Relaxed structures: Ag2CuSn

Films of Ag2CuSn with (100) faces were cut to different thicknesses. Each has the bulk's composition, and bare surfaces. Indices refer to the conventional cell of the ordered crystal (Pmmn). The in-plane lattice was held at the bulk's, and all atoms relaxed.

Ag2CuSn (Pmmn), relaxed in r2SCAN (VASP):
{"group": "Pmmn", "origin": 2, "cell": {"a": 4.658, "b": 5.727, "c": 5.192}, "sites": [["Ag", "4e", 0.25, 0.5001, 0.1583], ["Cu", "2b", 0.25, 0.75, 0.6771], ["Sn", "2a", 0.25, 0.25, 0.646]]}

Ag2CuSn (Pmmn), relaxed in PBEsol (VASP):
{"group": "Pmmn", "origin": 2, "cell": {"a": 4.62, "b": 5.672, "c": 5.127}, "sites": [["Ag", "4e", 0.25, 0.5003, 0.1589], ["Cu", "2b", 0.25, 0.75, 0.6785], ["Sn", "2a", 0.25, 0.25, 0.6467]]}

The (100) surface of Ag2CuSn (Pmmn), 4.6 Å film, relaxed in r2SCAN (VASP):
8
Lattice="5.7264 0 0 0 5.1908 0 0 0 15.3091" pbc="T T F"
Sn 0 1.743 6.316
Ag 1.451 4.345 6.491
Ag 4.275 4.345 6.491
Cu 2.863 1.847 6.682
Cu 0 3.344 8.628
Ag 1.412 0.846 8.818
Ag 4.314 0.846 8.818
Sn 2.863 3.448 8.993

The (100) surface of Ag2CuSn (Pmmn), 4.6 Å film, relaxed in PBEsol (VASP):
8
Lattice="5.6726 0 0 0 5.1265 0 0 0 15.3091" pbc="T T F"
Sn 0 1.723 6.344
Ag 1.441 4.293 6.491
Ag 4.232 4.293 6.491
Cu 2.836 1.79 6.681
Cu 0 3.337 8.628
Ag 1.396 0.834 8.818
Ag 4.277 0.834 8.818
Sn 2.836 3.403 8.965

The (100) surface of Ag2CuSn (Pmmn), 6.9 Å film, relaxed in r2SCAN (VASP):
12
Lattice="5.7264 0 0 0 5.1908 0 0 0 17.6181" pbc="T T F"
Sn 0 1.82 6.329
Ag 1.43 4.384 6.468
Ag 4.297 4.384 6.468
Cu 2.863 1.693 6.617
Ag 1.387 0.845 8.809
Ag 4.34 0.845 8.809
Cu 0 3.355 8.809
Sn 2.863 3.389 8.809
Cu 2.863 1.693 11.002
Ag 1.43 4.384 11.15
Ag 4.297 4.384 11.15
Sn 0 1.82 11.289

The (100) surface of Ag2CuSn (Pmmn), 6.9 Å film, relaxed in PBEsol (VASP):
12
Lattice="5.6726 0 0 0 5.1265 0 0 0 17.6181" pbc="T T F"
Sn 0 1.791 6.359
Ag 1.42 4.322 6.486
Ag 4.253 4.322 6.486
Cu 2.836 1.671 6.624
Ag 1.375 0.836 8.809
Ag 4.298 0.836 8.809
Cu 0 3.353 8.809
Sn 2.836 3.352 8.809
Cu 2.836 1.671 10.994
Ag 1.42 4.322 11.132
Ag 4.253 4.322 11.132
Sn 0 1.791 11.26

The (100) surface of Ag2CuSn (Pmmn), 9.2 Å film, relaxed in r2SCAN (VASP):
16
Lattice="5.7264 0 0 0 5.1908 0 0 0 19.9272" pbc="T T F"
Sn 0 1.843 6.393
Ag 1.433 4.441 6.443
Ag 4.294 4.441 6.443
Cu 2.863 1.664 6.609
Sn 2.863 3.389 8.701
Cu 0 3.407 8.786
Ag 1.406 0.869 8.853
Ag 4.321 0.869 8.853
Cu 2.863 1.783 11.141
Ag 1.457 4.322 11.074
Ag 4.269 4.322 11.074
Sn 0 1.802 11.226
Cu 0 3.527 13.319
Ag 1.431 0.75 13.484
Ag 4.296 0.75 13.484
Sn 2.863 3.347 13.534

The (100) surface of Ag2CuSn (Pmmn), 9.2 Å film, relaxed in PBEsol (VASP):
16
Lattice="5.6726 0 0 0 5.1265 0 0 0 19.9272" pbc="T T F"
Sn 0 1.796 6.415
Ag 1.424 4.354 6.477
Ag 4.249 4.354 6.477
Cu 2.836 1.656 6.622
Sn 2.836 3.341 8.738
Ag 1.394 0.848 8.849
Ag 4.279 0.848 8.849
Cu 0 3.397 8.797
Cu 2.836 1.73 11.13
Ag 1.443 4.279 11.078
Ag 4.23 4.279 11.078
Sn 0 1.785 11.189
Cu 0 3.47 13.305
Ag 1.413 0.773 13.45
Ag 4.26 0.773 13.45
Sn 2.836 3.331 13.512
